Relaxed structures: MnNiAl

Films of MnNiAl with (11-20) faces were cut to different thicknesses. Each has the bulk's composition, and bare surfaces. The in-plane lattice was held at the bulk's, and all atoms relaxed.

The (11-20) surface of MnNiAl (P63/mmc), 4.1 Å film, spin-polarized, relaxed in PBE (Quantum ESPRESSO):
12
Lattice="5.1383 0 0 0 7.1602 0 0 0 15.0674" pbc="T T F"
Al 1.285 1.209 6.274
Al 3.854 5.951 6.274
Ni 3.854 1.302 6.567
Ni 1.285 5.859 6.567
Mn 0 3.58 6.701
Mn 2.569 3.58 6.701
Mn 0 0 8.366
Mn 2.569 0 8.366
Ni 1.285 2.278 8.501
Ni 3.854 4.882 8.501
Al 3.854 2.371 8.793
Al 1.285 4.789 8.793

The (11-20) surface of MnNiAl (P63/mmc), 6.2 Å film, spin-polarized, relaxed in PBE (Quantum ESPRESSO):
18
Lattice="5.1383 0 0 0 7.1602 0 0 0 17.1348" pbc="T T F"
Al 1.285 1.188 6.378
Al 3.854 5.972 6.378
Mn 0 3.58 6.537
Mn 2.569 3.58 6.537
Ni 3.854 1.254 6.562
Ni 1.285 5.907 6.562
Mn 0 0 8.567
Mn 2.569 0 8.567
Ni 1.285 2.313 8.567
Al 3.854 2.431 8.567
Al 1.285 4.729 8.567
Ni 3.854 4.847 8.567
Ni 3.854 1.254 10.573
Mn 0 3.58 10.598
Mn 2.569 3.58 10.598
Ni 1.285 5.907 10.573
Al 1.285 1.188 10.757
Al 3.854 5.972 10.757

The (11-20) surface of MnNiAl (P63/mmc), 8.3 Å film, spin-polarized, relaxed in PBE (Quantum ESPRESSO):
24
Lattice="5.1383 0 0 0 7.1602 0 0 0 19.2022" pbc="T T F"
Al 1.285 1.201 6.365
Al 3.854 5.96 6.365
Ni 3.854 1.269 6.56
Mn 0 3.58 6.562
Mn 2.569 3.58 6.562
Ni 1.285 5.891 6.56
Mn 0 0 8.497
Mn 2.569 0 8.497
Ni 1.285 2.357 8.549
Ni 3.854 4.803 8.549
Al 3.854 2.414 8.625
Al 1.285 4.746 8.625
Al 1.285 1.166 10.577
Al 3.854 5.994 10.577
Ni 3.854 1.223 10.653
Mn 0 3.58 10.706
Mn 2.569 3.58 10.706
Ni 1.285 5.937 10.653
Mn 0 0 12.64
Mn 2.569 0 12.64
Ni 1.285 2.311 12.642
Ni 3.854 4.849 12.642
Al 3.854 2.38 12.837
Al 1.285 4.781 12.837
